Relaxed structures: ScGaAlN3

Hydrostatic pressure was applied to ScGaAlN3. The atoms and the lattice relaxed at each pressure.

ScGaAlN3 (Imm2), relaxed in PBEsol (our DFT code):
{"group": "Imm2", "cell": {"a": 2.999, "b": 4.336, "c": 8.945}, "sites": [["Al", "2a", 0, 0, 0.3328], ["Ga", "2a", 0, 0, 0.6686], ["N", "2b", 0, 0.5, 0.3254], ["N", "2b", 0, 0.5, 0.6795], ["N", "2b", 0, 0.5, 0.9919], ["Sc", "2a", 0, 0, 0.0018]]}

ScGaAlN3 (Imm2), at 2.5 GPa, relaxed in PBEsol (our DFT code):
{"group": "Imm2", "cell": {"a": 2.989, "b": 4.318, "c": 8.916}, "sites": [["Al", "2a", 0, 0, 0.3329], ["Ga", "2a", 0, 0, 0.6684], ["N", "2b", 0, 0.5, 0.3254], ["N", "2b", 0, 0.5, 0.6795], ["N", "2b", 0, 0.5, 0.9919], ["Sc", "2a", 0, 0, 0.0018]]}

ScGaAlN3 (Imm2), at 2.5 GPa, relaxed in r2SCAN (our DFT code):
{"group": "Imm2", "cell": {"a": 2.991, "b": 4.328, "c": 8.941}, "sites": [["Al", "2a", 0, 0, 0.3326], ["Ga", "2a", 0, 0, 0.6688], ["N", "2b", 0, 0.5, 0.3248], ["N", "2b", 0, 0.5, 0.6802], ["N", "2b", 0, 0.5, 0.992], ["Sc", "2a", 0, 0, 0.0016]]}

ScGaAlN3 (Imm2), at 2.5 GPa, relaxed in LDA (CP2K):
{"group": "Imm2", "cell": {"a": 2.969, "b": 4.288, "c": 8.852}, "sites": [["Al", "2a", 0, 0, 0.3331], ["Ga", "2a", 0, 0, 0.6682], ["N", "2b", 0, 0.5, 0.3258], ["N", "2b", 0, 0.5, 0.6797], ["N", "2b", 0, 0.5, 0.9912], ["Sc", "2a", 0, 0, 0.002]]}

ScGaAlN3 (Imm2), at 5 GPa, relaxed in PBEsol (our DFT code):
{"group": "Imm2", "cell": {"a": 2.98, "b": 4.301, "c": 8.887}, "sites": [["Al", "2a", 0, 0, 0.333], ["Ga", "2a", 0, 0, 0.6682], ["N", "2b", 0, 0.5, 0.3255], ["N", "2b", 0, 0.5, 0.6796], ["N", "2b", 0, 0.5, 0.992], ["Sc", "2a", 0, 0, 0.0018]]}

ScGaAlN3 (Imm2), at 5 GPa, relaxed in r2SCAN (our DFT code):
{"group": "Imm2", "cell": {"a": 2.982, "b": 4.311, "c": 8.913}, "sites": [["Al", "2a", 0, 0, 0.3327], ["Ga", "2a", 0, 0, 0.6686], ["N", "2b", 0, 0.5, 0.3248], ["N", "2b", 0, 0.5, 0.6802], ["N", "2b", 0, 0.5, 0.992], ["Sc", "2a", 0, 0, 0.0016]]}

ScGaAlN3 (Imm2), at 5 GPa, relaxed in LDA (CP2K):
{"group": "Imm2", "cell": {"a": 2.96, "b": 4.272, "c": 8.826}, "sites": [["Al", "2a", 0, 0, 0.3332], ["Ga", "2a", 0, 0, 0.668], ["N", "2b", 0, 0.5, 0.3258], ["N", "2b", 0, 0.5, 0.6798], ["N", "2b", 0, 0.5, 0.9912], ["Sc", "2a", 0, 0, 0.002]]}

ScGaAlN3 (Imm2), at 7.5 GPa, relaxed in PBEsol (our DFT code):
{"group": "Imm2", "cell": {"a": 2.971, "b": 4.285, "c": 8.86}, "sites": [["Al", "2a", 0, 0, 0.333], ["Ga", "2a", 0, 0, 0.668], ["N", "2b", 0, 0.5, 0.3255], ["N", "2b", 0, 0.5, 0.6796], ["N", "2b", 0, 0.5, 0.992], ["Sc", "2a", 0, 0, 0.0018]]}

ScGaAlN3 (Imm2), at 7.5 GPa, relaxed in r2SCAN (our DFT code):
{"group": "Imm2", "cell": {"a": 2.973, "b": 4.295, "c": 8.887}, "sites": [["Al", "2a", 0, 0, 0.3327], ["Ga", "2a", 0, 0, 0.6685], ["N", "2b", 0, 0.5, 0.3248], ["N", "2b", 0, 0.5, 0.6803], ["N", "2b", 0, 0.5, 0.9921], ["Sc", "2a", 0, 0, 0.0016]]}

ScGaAlN3 (Imm2), at 7.5 GPa, relaxed in LDA (CP2K):
{"group": "Imm2", "cell": {"a": 2.951, "b": 4.257, "c": 8.8}, "sites": [["Al", "2a", 0, 0, 0.3332], ["Ga", "2a", 0, 0, 0.6679], ["N", "2b", 0, 0.5, 0.3258], ["N", "2b", 0, 0.5, 0.6799], ["N", "2b", 0, 0.5, 0.9912], ["Sc", "2a", 0, 0, 0.002]]}
